Relaxed structures: ScInN2

Hydrostatic pressure was applied to ScInN2. The atoms and the lattice relaxed at each pressure.

ScInN2 (R-3m), at 2 GPa, relaxed in PBEsol (Quantum ESPRESSO):
{"group": "R-3m", "cell": {"a": 3.236, "c": 15.482}, "sites": [["In", "3a", 0, 0, 0], ["N", "6c", 0, 0, 0.2457], ["Sc", "3b", 0, 0, 0.5]]}

ScInN2 (R-3m), at 2 GPa, relaxed in LDA (VASP):
{"group": "R-3m", "cell": {"a": 3.218, "c": 15.373}, "sites": [["In", "3a", 0, 0, 0], ["N", "6c", 0, 0, 0.2457], ["Sc", "3b", 0, 0, 0.5]]}

ScInN2 (R-3m), at 4 GPa, relaxed in PBEsol (Quantum ESPRESSO):
{"group": "R-3m", "cell": {"a": 3.226, "c": 15.428}, "sites": [["In", "3a", 0, 0, 0], ["N", "6c", 0, 0, 0.2457], ["Sc", "3b", 0, 0, 0.5]]}

ScInN2 (R-3m), at 4 GPa, relaxed in LDA (VASP):
{"group": "R-3m", "cell": {"a": 3.209, "c": 15.321}, "sites": [["In", "3a", 0, 0, 0], ["N", "6c", 0, 0, 0.2457], ["Sc", "3b", 0, 0, 0.5]]}

ScInN2 (R-3m), at 8 GPa, relaxed in PBEsol (Quantum ESPRESSO):
{"group": "R-3m", "cell": {"a": 3.208, "c": 15.326}, "sites": [["In", "3a", 0, 0, 0], ["N", "6c", 0, 0, 0.2457], ["Sc", "3b", 0, 0, 0.5]]}

ScInN2 (R-3m), at 8 GPa, relaxed in LDA (VASP):
{"group": "R-3m", "cell": {"a": 3.192, "c": 15.225}, "sites": [["In", "3a", 0, 0, 0], ["N", "6c", 0, 0, 0.2457], ["Sc", "3b", 0, 0, 0.5]]}
